BaPb2Sb2 (Cmc21)

This crystal was modelled from BaCa2As2 (Cmc21; itself made from Ba2CdAs2 by substitution) by replacing As by Sb, then replacing Ca by Pb.

How was it computed?
PBEsol: plane-wave DFT (VASP), gave the structure
PET-OMat-S: machine-learned potential, relaxed for itself

Computing times, on virtual CPUs of a shared server
Method | k-points | One run
PBEsol (VASP) | 6×4×6 | 3.5 min on 4 CPUs
SCAN (VASP) | 6×4×6 | 6.8 min on 6 CPUs
PET-OMat-S | n/a | under 1 s on 1 CPU
One run is the wall time to compute the 10-atom cell from scratch, at fixed geometry with those k-points, plus any analysis of its bands, orbitals and charges, which differs between methods.

The density of states is a broadened average over interpolated bands, and can be 20% or more from the value at the Fermi level itself. The orbitals' densities at the program's own Fermi level add up to more than the PBEsol density of states. Two such values in three are over 10% too low, and some by half.

Where are the atoms?
Orthorhombic, Cmc21 (No. 36), with a = 4.811 Å, b = 17.834 Å, c = 8.106 Å
Pb 4a (0, 0.1209, 0.913), 4a (0, 0.5228, 0.252)
Sb 4a (0, 0.0411, 0.506), 4a (0, 0.6799, 0.118)
Ba 4a (0, 0.3212, 0.077)

What does the calculation predict?
Formation energy (eV/atom): PBEsol gives −0.379, PET-OMat-S gives −0.392
Volume per atom (Å³): PBEsol gives 34.77, PET-OMat-S gives 37.08
Bulk modulus (GPa): PET-OMat-S gives 27
Density of states at E_F (states/eV per atom): PBEsol gives 0.24

It has no band gap in PBEsol, and the states at the Fermi level are mainly Sb p and Pb p. With 8×6×8 k-points in place of 6×4×6, PBEsol gives a density of states at E_F of 0.27 states/eV per atom.

What is known of its stability?
At 0 K, PET-OMat-S finds no imaginary vibration in a supercell of 40 atoms.